Relaxed structures: TaRhCo2

Biaxial strain was applied to TaRhCo2 in the (100) plane. Positive strain is tensile. The atoms and the rest of the lattice relaxed, so that the only stress is the imposed one.

TaRhCo2 (P4/mmm), -0.75% biaxial strain in the (100) plane, relaxed in PBEsol (VASP):
{"group": "Pmmm", "cell": {"a": 3.618, "b": 3.676, "c": 3.73}, "sites": [["Co", "1d", 0.5, 0, 0.5], ["Co", "1f", 0.5, 0.5, 0], ["Rh", "1g", 0, 0.5, 0.5], ["Ta", "1a", 0, 0, 0]]}

TaRhCo2 (P4/mmm), +0.75% biaxial strain in the (100) plane, relaxed in PBEsol (VASP):
{"group": "Pmmm", "cell": {"a": 3.672, "b": 3.677, "c": 3.731}, "sites": [["Co", "1d", 0.5, 0, 0.5], ["Co", "1f", 0.5, 0.5, 0], ["Rh", "1g", 0, 0.5, 0.5], ["Ta", "1a", 0, 0, 0]]}

TaRhCo2 (P4/mmm), +1.5% biaxial strain in the (100) plane, relaxed in PBEsol (VASP):
{"group": "Pmmm", "cell": {"a": 3.651, "b": 3.7, "c": 3.759}, "sites": [["Co", "1f", 0.5, 0.5, 0], ["Co", "1g", 0, 0.5, 0.5], ["Rh", "1d", 0.5, 0, 0.5], ["Ta", "1a", 0, 0, 0]]}

TaRhCo2 (P4/mmm), +1.5% biaxial strain in the (100) plane, other dimensions held, relaxed in PBEsol (VASP):
{"group": "Pmmm", "cell": {"a": 3.7, "b": 3.704, "c": 3.759}, "sites": [["Co", "1d", 0.5, 0, 0.5], ["Co", "1f", 0.5, 0.5, 0], ["Rh", "1g", 0, 0.5, 0.5], ["Ta", "1a", 0, 0, 0]]}
